Relaxed structures: Mg2La3Al7

In Mg2La3Al7, one Al atom in 28 (7-fold site) was replaced by Zn or In. All runs used one cell of 48 atoms, in which the atoms and the lattice relaxed.

Mg2La3Al7 (R-3m), relaxed in r2SCAN+D3(BJ):
{"group": "R-3m", "cell": {"a": 5.737, "c": 27.318}, "sites": [["Al", "3b", 0, 0, 0.5], ["Al", "18h", 0.004, 0.502, 0.9154], ["La", "3a", 0, 0, 0], ["La", "6c", 0, 0, 0.1411], ["Mg", "6c", 0, 0, 0.3346]]}

Mg2La3Al7 (R-3m), relaxed in HSE06:
{"group": "R-3m", "cell": {"a": 5.78, "c": 27.46}, "sites": [["Al", "3b", 0, 0, 0.5], ["Al", "18h", 0.0049, 0.5025, 0.9149], ["La", "3a", 0, 0, 0], ["La", "6c", 0, 0, 0.1408], ["Mg", "6c", 0, 0, 0.3349]]}

Zn substituting for Al (7-fold site) in Mg2La3Al7 (R-3m), 1 in 28, relaxed in r2SCAN:
48
Lattice="-5.7681 3.3302 -9.1453 5.7706 3.3388 -9.1437 -0.0062 -6.6669 -9.1437" pbc="T T T"
La -0.004 0.002 -23.555
Al -1.433 -0.82 -20.613
Al 1.423 -0.82 -20.613
Al 0.002 1.646 -20.613
Mg -2.93 -1.644 -18.362
La -0.015 -3.327 -18.29
Mg 2.884 -1.664 -18.326
Mg -0.001 0.003 -18.254
La -2.871 1.69 -18.263
Mg 0.007 3.331 -18.321
La -0.01 6.644 -18.263
Al -2.89 -3.309 -15.978
Al 2.88 -3.311 -15.956
Al -4.312 -0.846 -15.974
Al -1.468 -0.846 -15.978
Al 1.458 -0.844 -15.963
Al 4.311 -0.837 -15.972
Al -0.006 1.689 -15.961
Al -1.429 4.16 -15.954
Al 1.423 4.164 -15.961
La -0.008 -3.331 -14.421
La -2.886 1.666 -14.411
La 2.882 1.671 -14.418
Al -2.886 -4.999 -13.715
Al 2.865 -4.989 -13.688
Al -0.002 -0.004 -13.715
Al 5.763 0.008 -13.715
La -2.886 -1.669 -13.019
La 2.883 -1.663 -13.008
La 0.002 3.334 -13.014
Al -1.408 -4.159 -11.47
Zn 1.408 -4.148 -11.477
Al 0.01 -1.704 -11.47
Al -4.307 0.84 -11.469
Al -1.46 0.842 -11.469
Al 1.46 0.844 -11.47
Al 4.308 0.848 -11.463
Al -2.889 3.315 -11.47
Al 2.888 3.316 -11.47
Mg 0.001 -0.002 -9.182
Mg 0.034 -3.355 -9.141
La -2.878 -1.674 -9.146
Mg -2.885 1.664 -9.11
Mg 2.876 1.675 -9.105
Al -0.002 -1.651 -6.828
Al -1.423 0.823 -6.819
Al 1.425 0.825 -6.812
La 0 -0.001 -3.864

Zn substituting for Al (7-fold site) in Mg2La3Al7 (R-3m), 1 in 28, relaxed in PBEsol:
48
Lattice="-5.7256 3.3057 -9.0818 5.7287 3.3154 -9.0802 -0.0069 -6.6189 -9.0802" pbc="T T T"
La -0.005 0.003 -23.394
Al -1.423 -0.81 -20.48
Al 1.409 -0.812 -20.481
Al 0.001 1.631 -20.481
La -0.016 -3.302 -18.163
Mg 2.864 -1.652 -18.202
Mg -2.911 -1.631 -18.237
Mg 0.007 3.307 -18.195
Mg -0.002 0.003 -18.125
La -2.85 1.677 -18.136
La -0.009 6.597 -18.136
Al -2.87 -3.282 -15.856
Al -1.461 -0.841 -15.856
Al 4.276 -0.832 -15.851
Al 2.859 -3.282 -15.834
Al -4.277 -0.842 -15.85
Al 1.451 -0.839 -15.842
Al -0.006 1.681 -15.839
Al -1.416 4.129 -15.831
Al 1.409 4.132 -15.839
La -0.008 -3.307 -14.324
La -2.866 1.655 -14.313
La 2.861 1.66 -14.321
Al -2.864 -4.963 -13.62
Al 2.838 -4.95 -13.592
Al -0.002 -0.005 -13.62
Al 5.721 0.008 -13.62
La -2.864 -1.658 -12.924
La 2.863 -1.651 -12.916
La 0.001 3.311 -12.919
Al -1.388 -4.131 -11.402
Zn 1.396 -4.117 -11.41
Al 0.015 -1.7 -11.402
Al -4.273 0.835 -11.4
Al -1.453 0.838 -11.401
Al 1.453 0.84 -11.401
Al 4.273 0.844 -11.394
Al -2.871 3.289 -11.4
Al 2.867 3.289 -11.401
Mg 0.035 -3.332 -9.077
La -2.857 -1.662 -9.079
Mg 0.001 -0.003 -9.122
Mg -2.864 1.652 -9.045
Mg 2.854 1.663 -9.039
Al -0.002 -1.636 -6.771
Al -1.409 0.815 -6.762
Al 1.411 0.817 -6.754
La 0 -0.002 -3.836

Zn substituting for Al (7-fold site) in Mg2La3Al7 (R-3m), 1 in 28, relaxed in r2SCAN+D3(BJ):
48
Lattice="-5.7306 3.3086 -9.092 5.7331 3.3172 -9.0904 -0.0062 -6.6236 -9.0904" pbc="T T T"
La -0.004 0.002 -23.417
Al -1.425 -0.814 -20.49
Al 1.414 -0.815 -20.49
Al 0.001 1.636 -20.49
Mg -2.911 -1.633 -18.252
La -0.015 -3.305 -18.184
Mg 2.866 -1.653 -18.218
La -2.852 1.678 -18.159
Mg 0.007 3.31 -18.213
La -0.01 6.601 -18.159
Mg -0.002 0.003 -18.149
Al -2.871 -3.288 -15.887
Al 2.861 -3.29 -15.866
Al -4.284 -0.84 -15.883
Al -1.458 -0.84 -15.887
Al 1.448 -0.838 -15.873
Al 4.283 -0.831 -15.882
Al -0.006 1.677 -15.871
Al -1.42 4.134 -15.864
Al 1.414 4.137 -15.871
La -0.008 -3.309 -14.336
La -2.868 1.656 -14.327
La 2.863 1.66 -14.334
Al -2.867 -4.967 -13.635
Al 2.846 -4.957 -13.609
Al -0.002 -0.005 -13.635
Al 5.726 0.008 -13.635
La -2.868 -1.658 -12.944
La 2.865 -1.653 -12.933
La 0.002 3.312 -12.938
Al -1.398 -4.133 -11.4
Zn 1.401 -4.122 -11.405
Al 0.01 -1.693 -11.4
Al -4.28 0.834 -11.399
Al -1.451 0.836 -11.399
Al 1.45 0.838 -11.4
Al 4.28 0.842 -11.394
Al -2.871 3.295 -11.4
Al 2.869 3.295 -11.4
Mg 0.034 -3.333 -9.089
La -2.86 -1.663 -9.092
Mg 0.001 -0.002 -9.127
Mg -2.867 1.653 -9.059
Mg 2.857 1.664 -9.053
Al -0.002 -1.641 -6.791
Al -1.414 0.818 -6.783
Al 1.416 0.82 -6.775
La 0 -0.001 -3.843

Zn substituting for Al (7-fold site) in Mg2La3Al7 (R-3m), 1 in 28, relaxed in HSE06:
48
Lattice="-5.7766 3.3351 -9.1445 5.7785 3.3418 -9.1433 -0.0048 -6.6752 -9.1433" pbc="T T T"
La -0.002 0.002 -23.563
Al -1.428 -0.819 -20.62
Al 1.422 -0.82 -20.62
Al 0.003 1.644 -20.621
Mg -2.927 -1.649 -18.363
La -0.013 -3.332 -18.286
Mg 2.889 -1.667 -18.331
La -2.875 1.691 -18.261
Mg 0.007 3.335 -18.328
La -0.01 6.652 -18.261
Mg 0 0.002 -18.246
Al -2.892 -3.31 -15.968
Al -4.314 -0.848 -15.967
Al -1.471 -0.849 -15.968
Al 1.464 -0.847 -15.954
Al 4.314 -0.842 -15.962
Al -0.006 1.695 -15.952
Al 1.42 4.166 -15.952
Al 2.886 -3.312 -15.947
Al -1.428 4.163 -15.945
La -0.007 -3.335 -14.431
La -2.89 1.668 -14.42
La 2.886 1.673 -14.427
Al -2.889 -5.005 -13.715
Al 2.872 -4.997 -13.691
Al -0.001 -0.004 -13.715
Al 5.772 0.007 -13.714
La -2.89 -1.671 -13.01
La 2.889 -1.662 -12.999
La 0.002 3.338 -13.004
Al -1.411 -4.162 -11.477
Zn 1.408 -4.152 -11.485
Al 0.007 -1.706 -11.477
Al -4.309 0.842 -11.478
Al -1.466 0.845 -11.477
Al 1.465 0.849 -11.477
Al 4.311 0.85 -11.47
Al -2.892 3.313 -11.477
Al 2.889 3.316 -11.477
Mg 0.001 -0.002 -9.188
Mg 0.029 -3.356 -9.13
La -2.882 -1.675 -9.145
Mg -2.889 1.666 -9.102
Mg 2.88 1.676 -9.098
Al -0.001 -1.649 -6.819
Al -1.421 0.822 -6.811
Al 1.424 0.823 -6.803
La -0.003 -0.004 -3.856

In substituting for Al (7-fold site) in Mg2La3Al7 (R-3m), 1 in 28, relaxed in r2SCAN:
48
Lattice="-5.7948 3.3456 -9.1702 5.7917 3.3312 -9.1735 0.0109 -6.6813 -9.1735" pbc="T T T"
La 0.007 -0.005 -23.635
Al -1.366 -0.845 -20.69
Al 1.441 -0.83 -20.678
Al 0.002 1.645 -20.676
Mg -2.843 -1.696 -18.361
Mg 2.904 -1.677 -18.374
La 2.883 1.673 -18.354
Mg 0.001 3.337 -18.386
Mg 0.005 -0.007 -18.307
La -2.887 1.677 -18.32
La -0.006 6.668 -18.32
Al -2.893 -3.321 -16.01
Al 2.906 -3.328 -16.01
Al 1.472 -0.85 -16.012
Al 4.326 -0.857 -16.001
Al -4.324 -0.841 -16.024
Al -1.461 -0.841 -16.01
Al 0.001 1.687 -16.02
Al -1.422 4.158 -16.024
Al 1.429 4.162 -16.02
La -0.004 -3.335 -14.482
La -2.893 1.672 -14.462
La 2.896 1.665 -14.47
Al 0.006 -0.002 -13.766
Al 5.794 -0.008 -13.759
Al -2.856 4.987 -13.785
La -2.904 -1.661 -13.069
La 2.91 -1.66 -13.062
La 0.014 3.329 -13.066
In 1.426 -4.161 -11.455
Al -1.491 -4.141 -11.508
Al -0.049 -1.645 -11.508
Al -1.462 0.842 -11.505
Al 1.469 0.839 -11.505
Al 4.327 0.839 -11.505
Al -4.325 0.851 -11.502
Al -2.853 3.28 -11.516
Al 2.898 3.315 -11.505
Mg 0.003 -0.002 -9.2
La 0.014 3.33 -9.186
Mg -0.042 -3.313 -9.109
Mg -2.893 1.675 -9.134
Mg 2.897 1.665 -9.138
Al 0.004 -1.643 -6.828
Al -1.429 0.826 -6.839
Al 1.434 0.823 -6.836
Al -2.897 1.671 -4.592
La -0.008 -0.015 -3.889

In substituting for Al (7-fold site) in Mg2La3Al7 (R-3m), 1 in 28, relaxed in PBEsol:
48
Lattice="-5.7523 3.3211 -9.1075 5.7484 3.3066 -9.1103 0.0106 -6.6316 -9.1103" pbc="T T T"
La 0.005 -0.011 -27.306
La 0.006 -0.005 -23.476
Al -1.357 -0.836 -20.559
Al 1.427 -0.821 -20.548
Al 0.001 1.629 -20.545
Mg 2.883 -1.664 -18.25
Mg 0 3.313 -18.262
Mg -2.823 -1.683 -18.236
Mg 0.003 -0.007 -18.18
La -2.868 1.663 -18.196
La 2.861 1.661 -18.229
Al -2.872 -3.291 -15.887
Al 2.883 -3.299 -15.888
Al 4.29 -0.853 -15.879
Al -4.289 -0.836 -15.902
Al -1.455 -0.836 -15.887
Al 1.463 -0.846 -15.892
Al 0 1.68 -15.899
Al -1.409 4.126 -15.904
Al 1.415 4.129 -15.899
La -0.004 -3.311 -14.383
La -2.872 1.66 -14.366
La 2.874 1.653 -14.374
Al 0.006 -0.001 -13.671
Al 5.752 -0.008 -13.664
Al -2.837 4.951 -13.687
La -2.883 -1.649 -12.976
La 2.887 -1.649 -12.969
La 0.013 3.306 -12.973
Al -1.473 -4.107 -11.441
In 1.414 -4.129 -11.384
Al -0.049 -1.641 -11.441
Al -4.29 0.847 -11.435
Al -1.455 0.837 -11.437
Al 1.461 0.835 -11.437
Al 4.291 0.835 -11.438
Al -2.834 3.256 -11.449
Al 2.876 3.286 -11.437
Mg 0.003 -0.002 -9.14
Mg -2.872 1.663 -9.07
Mg 2.875 1.653 -9.073
La 0.012 3.306 -9.123
Mg -0.041 -3.289 -9.044
Al 0.004 -1.626 -6.769
Al -1.415 0.818 -6.781
Al 1.419 0.815 -6.778
Al -2.876 1.657 -4.561
La -0.008 -0.013 -3.859

In substituting for Al (7-fold site) in Mg2La3Al7 (R-3m), 1 in 28, relaxed in r2SCAN+D3(BJ):
48
Lattice="-5.7575 3.3241 -9.1171 5.7543 3.31 -9.1202 0.0106 -6.6384 -9.1202" pbc="T T T"
La 0.007 -0.005 -23.497
Al -1.359 -0.839 -20.567
Al 1.431 -0.825 -20.555
Al 0.001 1.635 -20.553
Mg -2.825 -1.685 -18.253
Mg 2.885 -1.666 -18.266
Mg 0.001 3.316 -18.277
Mg 0.004 -0.007 -18.202
La -2.869 1.667 -18.216
La 2.863 1.663 -18.247
La -0.006 6.626 -18.216
Al -2.874 -3.3 -15.919
Al 2.887 -3.307 -15.92
Al 4.298 -0.851 -15.911
Al -4.297 -0.835 -15.934
Al -1.451 -0.835 -15.919
Al 1.462 -0.844 -15.922
Al 0.001 1.676 -15.929
Al -1.413 4.132 -15.934
Al 1.421 4.135 -15.929
La -0.004 -3.314 -14.397
La -2.875 1.661 -14.377
La 2.877 1.655 -14.385
Al 0.006 -0.002 -13.685
Al 5.757 -0.008 -13.679
Al -2.839 4.955 -13.705
La -2.886 -1.65 -12.993
La 2.891 -1.649 -12.987
La 0.014 3.308 -12.99
Al -1.48 -4.115 -11.439
In 1.417 -4.134 -11.385
Al -0.049 -1.635 -11.439
Al -4.298 0.845 -11.433
Al -1.453 0.837 -11.435
Al 1.459 0.834 -11.435
Al 4.3 0.834 -11.435
Al -2.835 3.26 -11.447
Al 2.879 3.294 -11.435
Mg -0.042 -3.292 -9.058
Mg 0.003 -0.002 -9.145
Mg -2.874 1.664 -9.082
Mg 2.878 1.654 -9.086
La 0.014 3.308 -9.133
Al 0.004 -1.633 -6.791
Al -1.42 0.821 -6.802
Al 1.425 0.818 -6.8
Al -2.878 1.66 -4.565
La -0.008 -0.015 -3.867

In substituting for Al (7-fold site) in Mg2La3Al7 (R-3m), 1 in 28, relaxed in HSE06:
48
Lattice="-5.8003 3.3488 -9.1661 5.7967 3.3347 -9.1689 0.0104 -6.6874 -9.1689" pbc="T T T"
La 0.005 -0.005 -23.634
Al -1.367 -0.843 -20.689
Al 1.438 -0.828 -20.678
Al 0.001 1.642 -20.675
Mg -2.844 -1.698 -18.355
Mg 2.907 -1.678 -18.372
Mg 0 3.341 -18.384
Mg 0.004 -0.008 -18.292
La -2.892 1.678 -18.314
La 2.884 1.675 -18.347
La -0.006 6.676 -18.314
Al -2.897 -3.319 -15.992
Al 2.906 -3.327 -15.993
Al 1.476 -0.853 -15.996
Al 4.326 -0.86 -15.984
Al -4.325 -0.843 -16.006
Al -1.467 -0.843 -15.992
Al 0.001 1.694 -16.003
Al -1.42 4.16 -16.008
Al 1.427 4.164 -16.003
La -0.004 -3.338 -14.483
La -2.897 1.675 -14.465
La 2.899 1.667 -14.474
Al 0.006 -0.001 -13.759
Al 5.8 -0.008 -13.751
Al -2.859 4.992 -13.778
La -2.906 -1.663 -13.052
La 2.912 -1.662 -13.046
La 0.013 3.333 -13.05
In 1.426 -4.164 -11.454
Al -1.487 -4.143 -11.512
Al -0.049 -1.652 -11.512
Al -1.467 0.845 -11.509
Al 1.473 0.843 -11.509
Al 4.327 0.842 -11.509
Al -4.325 0.854 -11.506
Al -2.857 3.282 -11.52
Al 2.9 3.314 -11.509
Mg 0.003 -0.002 -9.203
La 0.014 3.332 -9.181
Mg -0.042 -3.316 -9.096
Mg -2.895 1.677 -9.123
Mg 2.899 1.667 -9.127
Al 0.004 -1.64 -6.815
Al -1.427 0.825 -6.827
Al 1.431 0.823 -6.824
Al -2.9 1.672 -4.59
La -0.008 -0.014 -3.878
